Relaxed structures: Cd2TeS

In Cd2TeS, one S atom in 8 was replaced by P or As. All runs used one cell of 32 atoms, in which the atoms and the lattice relaxed.

P substituting for S in Cd2TeS (P-4m2), 1 in 8, relaxed in PBE (Quantum ESPRESSO):
{"group": "I-42m", "cell": {"a": 12.526, "c": 12.616}, "sites": [["Cd", "8i", 0.1222, 0.1222, 0.8948], ["Cd", "8i", 0.1245, 0.1245, 0.3884], ["Cd", "16j", 0.1246, 0.3738, 0.1097], ["P", "2a", 0, 0, 0], ["S", "2b", 0, 0, 0.5], ["S", "4c", 0, 0.5, 0], ["S", "8i", 0.2491, 0.2491, 0.4989], ["Te", "16j", 0.0018, 0.2501, 0.75]]}

As substituting for S in Cd2TeS (P-4m2), 1 in 8, relaxed in PBE (Quantum ESPRESSO):
{"group": "I-42m", "cell": {"a": 12.581, "c": 12.599}, "sites": [["As", "2a", 0, 0, 0], ["Cd", "8i", 0.1235, 0.1235, 0.3878], ["Cd", "8i", 0.1275, 0.1275, 0.893], ["Cd", "16j", 0.1247, 0.3748, 0.1099], ["S", "2b", 0, 0, 0.5], ["S", "4c", 0, 0.5, 0], ["S", "8i", 0.2469, 0.2469, 0.5], ["Te", "16j", 0.0011, 0.2506, 0.7502]]}
